Computed properties of Ti2FeIr2PdTl2 (P-4m2)

Ti2FeIr2PdTl2 was modelled from Ti2FeIr2PdAl2 (P-4m2) by replacing Al by Tl.

Structure relaxed by PBEsol in our DFT code. Relaxed separately: the hybrid HSE06 (our DFT code), the machine-learned potential PET-OMat-S and r2SCAN (our DFT code).

Computing times, on virtual CPUs of a shared AMD EPYC server
Method | k-points | One run
PBEsol (our DFT code) | 9×9×6 | 56 s on 1 CPU
TM (VASP) | 9×9×6 | not given
r2SCAN (our DFT code) | 9×9×6 | 49 s on 1 CPU
HSE06 (our DFT code) | 7×7×5 | 1.9 min on 6 CPUs
PET-OMat-S | n/a | under 1 s on 1 CPU
PBEsol+DMFT (w2dynamics) | 10×10×6 | not given
One run is the wall time to compute the 8-atom cell from scratch, at fixed geometry with those k-points, plus any analysis of its bands, orbitals and charges, which differs between methods. DMFT's k-points and times are for primitive cells, which can have fewer atoms, and one run covers its bands and all the iterations of its loop.

The properties listed below are for a state with no moment on Fe. Bulk Ti2FeIr2PdTl2 was computed without spin, since parallel spins gain little or nothing in it. At its relaxed geometry under PBEsol, an antiparallel start keeps its moments and ends about 15 meV per magnetic atom lower, which may be the k-mesh's error, so whether it is magnetic is left open. HSE06 tends to make a metal's bands too wide and its moments too large, so a GGA is often nearer to measurement. The density of states is a broadened average over interpolated bands, and can be 20% or more from the value at the Fermi level itself.

{"space_group": "P-4m2 (No. 115)", "abc_angstrom": [4.136, 4.136, 7.25], "angles": [90, 90, 90], "sites": [["Tl", "2g", 0.5, 0, 0.2466], ["Ti", "2g", 0, 0.5, 0.2284], ["Fe", "1a", 0, 0, 0], ["Pd", "1c", 0.5, 0.5, 0.5], ["Ir", "1b", 0.5, 0.5, 0], ["Ir", "1d", 0, 0, 0.5]]}

At 0 K, PBEsol finds no imaginary vibration at the zone centre, though PET-OMat-S finds a vibration that is very soft or unstable.

Formation energy (eV/atom): PBEsol gives −0.196, HSE06 gives −0.142, PET-OMat-S gives −0.162, r2SCAN gives −0.141
Volume per atom (Å³): PBEsol gives 15.50, HSE06 gives 15.68, PET-OMat-S gives 16.15, r2SCAN gives 15.79
Bulk modulus (GPa): PBEsol gives 195, HSE06 gives 192, PET-OMat-S gives 165, r2SCAN gives 190
Density of states at E_F (states/eV per atom): PBEsol gives 0.45, HSE06 gives 0.40, r2SCAN gives 0.42
Shear modulus (GPa): PBEsol gives 71, HSE06 gives 77, PET-OMat-S gives 64, r2SCAN gives 71
Debye temperature from elasticity (K): PBEsol gives 300, HSE06 gives 314, PET-OMat-S gives 288, r2SCAN gives 302

It has no band gap in PBEsol, and the states at the Fermi level are mainly Fe d, Ti d and Ir d. It has none in HSE06 either. Dynamical mean-field theory (PBEsol+DMFT in w2dynamics; U = 6.6 eV and J = 0.82 eV on Fe d; U = 5.1 eV and J = 0.7 eV on Pd d; U = 3.7 eV and J = 0.57 eV on Ti d) describes the paramagnet at 600 K. Such results depend on U and J. The paramagnet is a Fermi liquid. It has a mass enhancement of 1.4 and no large unscreened d moment.